Relaxed structures: Ni3PtAg5

In Ni3PtAg5, the spins of the Ni atoms were started parallel, alternating in sign from one plane of Ni to the next, or absent. Indices refer to the conventional cell of the ordered crystal (Imm2). On the tetragonal axes of the simpler crystal in which Pt and Ni aren't told apart, (100) is of the type {001}. The atoms, the lattice and the sizes of the moments relaxed in each state.

Ni3PtAg5 (Imm2), spins ferromagnetic, relaxed in PBEsol:
{"group": "Imm2", "cell": {"a": 3.836, "b": 8.241, "c": 8.212}, "sites": [["Ag", "2a", 0, 0, 0.0006], ["Ag", "4d", 0, 0.3257, 0.3342], ["Ag", "4d", 0, 0.3339, 0.6718], ["Ni", "2a", 0, 0, 0.3471], ["Ni", "4d", 0, 0.3545, 0.9967], ["Pt", "2a", 0, 0, 0.6469]]}

Ni3PtAg5 (Imm2), no spin, relaxed in PBEsol:
{"group": "Imm2", "cell": {"a": 3.825, "b": 8.243, "c": 8.217}, "sites": [["Ag", "2a", 0, 0, 0.0005], ["Ag", "4d", 0, 0.3256, 0.3343], ["Ag", "4d", 0, 0.3339, 0.6719], ["Ni", "2a", 0, 0, 0.3465], ["Ni", "4d", 0, 0.3537, 0.9971], ["Pt", "2a", 0, 0, 0.6464]]}
